Relaxed structures: Ge2BiSbTe5

The Ge and Sb atoms of Ge2BiSbTe5 were arranged in different patterns on the sites that they share. All patterns used one cell of 18 atoms with 6 of these sites, and the atoms and the lattice relaxed.

Ge2BiSbTe5 (P1), relaxed in PBEsol:
18
Lattice="-0.0297 -3.087 6.7472 -6.7255 2.9886 -0.0065 -6.8026 -6.1188 -6.6847" pbc="T T T"
Ge -11.054 -3.252 -5.404
Te -8.144 -3.064 -4.089
Sb -8.183 -6.213 -3.803
Te -12.124 -3.149 -2.703
Bi -5.296 -3.135 -2.733
Te -9.399 -5.978 -1.194
Te -2.62 -2.87 -1.222
Te -6.774 -3.026 0.04
Te -6.828 -9.123 0.074
Ge -6.806 -0.209 0.143
Ge -6.86 -6.306 0.178
Te -10.803 -3.049 1.196
Te -4.025 0.059 1.168
Ge -4.305 -3.23 1.315
Te -1.395 -3.042 2.63
Sb -8.159 -3.203 2.91
Te -5.375 -3.127 4.016
Bi -5.273 -0.124 3.98

Ge2BiSbTe5 (P1), P1 order with 56% unlike pairs, relaxed in PBEsol:
18
Lattice="0.0859 -3.0624 6.8126 -6.73 3.0378 -0.0889 -6.7984 -6.0182 -6.8402" pbc="T T T"
Sb -10.917 -3.059 -5.625
Te -8.157 -2.941 -4.175
Ge -8.053 -6.153 -3.994
Te -5.525 -6.043 -2.817
Bi -5.232 -3.029 -2.757
Te -9.263 -5.91 -1.468
Te -2.612 -2.821 -1.395
Te -6.797 -8.967 0.006
Te -6.766 -3.044 -0.027
Sb -6.751 -0.107 0.141
Ge -6.699 -6.118 0.24
Te -4.007 -5.954 1.152
Ge -4.187 -3.138 1.204
Te -3.927 0.003 1.166
Te -1.424 -2.991 2.72
Ge -8.038 -3.129 2.803
Te -5.439 -3.043 3.832
Bi -5.115 -0.053 4.061

Ge2BiSbTe5 (P1), P1 order with 44% unlike pairs, relaxed in PBEsol:
18
Lattice="0.066 -2.9842 6.7749 -6.7158 3.0211 -0.0416 -6.7998 -6.1193 -6.9002" pbc="T T T"
Te -6.834 -6.091 -6.867
Ge -11.002 -2.989 -5.598
Te -8.2 -3.135 -4.24
Ge -8.081 -5.979 -3.966
Te -5.492 -6.098 -2.954
Bi -5.31 -3.029 -2.851
Te -9.248 -6.211 -1.459
Te -9.343 -0.287 -1.534
Te -6.826 -3.141 -0.058
Ge -6.744 -5.996 0.169
Sb -6.73 0.108 0.163
Te -10.736 -3.148 1.066
Sb -4.119 -2.941 1.134
Te -3.917 0.013 1.144
Te -1.389 -3.068 2.731
Ge -8.018 -2.916 2.709
Te -5.453 -3.005 3.881
Bi -5.065 0.064 4.123
